Crystal record: Ti2NbMoN2 (Imm2)

This crystal was modelled from Ti2VMoN2 (Imm2; itself made from Ti2N by substitution) by replacing V by Nb.

How was it computed?
r2SCAN: meta-GGA DFT (VASP), gave the structure
PBEsol: plane-wave DFT (VASP), relaxed for itself
PET-OMat-S: machine-learned potential, relaxed for itself
LDA: plane-wave DFT (Quantum ESPRESSO), at the r2SCAN geometry

Computing times, on virtual CPUs of a shared Intel Xeon server
Method | k-points | One run
r2SCAN (VASP) | 12×12×12 | not given
PBEsol (VASP) | 12×12×12 | not given
LDA (Quantum ESPRESSO) | 12×12×12 | 3.5 min on 8 CPUs
r2SCAN+rVV10 (VASP) | 12×12×12 | not given
PET-OMat-S | n/a | under 1 s on 1 CPU
One run is the wall time to compute the 6-atom cell from scratch, at fixed geometry with those k-points, plus any analysis of its bands, orbitals and charges, which differs between methods.

The density of states is a broadened average over interpolated bands, and can be 20% or more from the value at the Fermi level itself.

Where are the atoms?
data_Ti2NbMoN2
_symmetry_space_group_name_H-M 'Imm2'
_symmetry_Int_Tables_number 44
_cell_length_a 4.225
_cell_length_b 4.273
_cell_length_c 8.421
_cell_angle_alpha 90
_cell_angle_beta 90
_cell_angle_gamma 90
loop_
_atom_site_label
_atom_site_fract_x
_atom_site_fract_y
_atom_site_fract_z
N1 0 0.5 0.2466
N2 0 0 0.0015
Ti1 0 0 0.7589
Ti2 0 0 0.249
Nb1 0 0.5 0.4916
Mo1 0 0.5 0.0024

What is known of its stability?
At 0 K, PET-OMat-S finds no imaginary vibration in a supercell of 48 atoms.

What does the calculation predict?
Property | r2SCAN | PBEsol | PET-OMat-S | LDA
Formation energy (eV/atom) | −1.040 | −1.078 | −0.950 | n/a
Volume per atom (Å³) | 12.67 | 12.51 | 12.91 | n/a
Bulk modulus (GPa) | n/a | n/a | 189 | n/a
Density of states at E_F (states/eV per atom) | 0.65 | 0.87 | n/a | 0.73

It has no band gap in r2SCAN, and the states at the Fermi level are mainly Ti d and Mo d.